Tetragonal Zr2V4TaMoGe4 from first principles

Zr2V4TaMoGe4 was derived from ZrTi2TaGe2 (P4mm) by replacing 50% of the Ta by Mo in an ordered pattern, then replacing Ti by V.

How was it computed?
The DFT code relaxed the cell in PBEsol, with the DFT code's soft PAW datasets, plane waves to 420 eV, Gaussian smearing of 0.1 eV. A copy was also relaxed with the hybrid HSE06 and the machine-learned potential PET-OMAD-S.

Computing times, on virtual CPUs of a shared AMD EPYC server
Method | k-points | One run
PBEsol | 7×7×7 | 92 s on 1 CPU
r2SCAN | 7×7×7 | 81 s on 1 CPU
HSE06 | 7×7×7 | 66 s on 12 CPUs
PET-OMAD-S | n/a | under 1 s on 1 CPU
One run is the wall time to compute the 12-atom cell from scratch, at fixed geometry with those k-points, plus any analysis of its bands, orbitals and charges, which differs between methods.

HSE06 tends to make a metal's bands too wide and its moments too large, so a GGA is often nearer to measurement. The density of states is a broadened average over interpolated bands, and can be 20% or more from the value at the Fermi level itself.

What does the calculation predict?
Property | PBEsol | HSE06 | PET-OMAD-S
Formation energy (eV/atom) | −0.521 | −0.606 | −0.537
Volume per atom (Å³) | 15.44 | 15.59 | 15.42
Bulk modulus (GPa) | 184 | n/a | n/a
Density of states within 0.4 eV of E_F (states/eV per atom) | 0.57 | 0.33 | n/a
Shear modulus (GPa) | 65 | n/a | n/a
Debye temperature from elasticity (K) | 370 | n/a | n/a

It has no band gap in PBEsol. It has none in HSE06 either.

What is known of its stability?
At 0 K, PBEsol finds no imaginary vibration at the zone centre, though PET-OMAD-S finds almost no stiffness against one strain.

Where are the atoms?
data_Zr2V4TaMoGe4
_symmetry_space_group_name_H-M 'I4mm'
_symmetry_Int_Tables_number 107
_cell_length_a 5.097
_cell_length_b 5.097
_cell_length_c 14.263
_cell_angle_alpha 90
_cell_angle_beta 90
_cell_angle_gamma 90
loop_
_atom_site_label
_atom_site_fract_x
_atom_site_fract_y
_atom_site_fract_z
V1 0.2508 0.2508 0.1859
Ge1 0 0.5 0.3125
Ge2 0 0 0.059
Ge3 0 0 0.5575
Zr1 0 0.5 0.0027
Mo1 0 0 0.3634
Ta1 0 0 0.8646